Monoclinic Tl2Ti2AsPSe10 from first principles

This crystal was built from TlTiPSe5 (P-1; itself made from TlTiPS5 by substitution) by replacing 50% of the P by As in an ordered pattern.

How was it computed?
PBE: plane-wave DFT (VASP), gave the structure
PBE0: hybrid DFT (VASP), at the PBE geometry
r2SCAN: meta-GGA DFT (GPAW), at the PBE geometry

Computing times, on virtual CPUs of a shared server
Method | k-points | One run
PBE (VASP) | 4×4×3 | not given
r2SCAN (GPAW) | 4×4×3 | 36 min on 8 CPUs
PBE0 (VASP) | 2×2×2 | not given
One run is the wall time to compute the 16-atom cell from scratch, at fixed geometry with those k-points, plus any analysis of its bands, orbitals and charges, which differs between methods.

Spin-orbit coupling is left out of the properties listed below, though the crystal holds Tl. The formation energy's elemental references include orthorhombic P.

What does the calculation predict?
Band gap (eV): PBE gives 0.85, PBE0 gives 2.34, r2SCAN gives 1.06
Formation energy (eV/atom): PBE gives −0.539
Volume per atom (Å³): PBE gives 30.56

In PBE the gap is indirect; the valence edge is mainly Se p; the conduction edge is mainly Ti d. The machine-learned potential PET-OMAD-S has no result, as it relaxes the crystal to another structure.

Where are the atoms?
Monoclinic, Cm (No. 8), with a = 19.231 Å, b = 7.411 Å, c = 6.985 Å, β = 100.8°
As 2a (0.1380, 0, 0.737)
P 2a (0.8646, 0, 0.271)
Ti 4b (0.4998, 0.226, 0.496)
Se 4b (0.0785, 0.255, 0.836), 2a (0.4378, 0, 0.663), 2a (0.9161, 0, 0.591), 2a (0.0821, 0, 0.400), 2a (0.7505, 0, 0.216), 2a (0.5611, 0, 0.331), 2a (0.2589, 0, 0.794), 4b (0.4168, 0.259, 0.162)
Tl 2a (0.2944, 0, 0.286), 2a (0.7060, 0, 0.722)

Ti has 6 Se at 2.46 to 2.75 Å; Tl has 7 Se at 3.27 to 3.85 Å; As has 4 Se at 2.28 to 2.40 Å.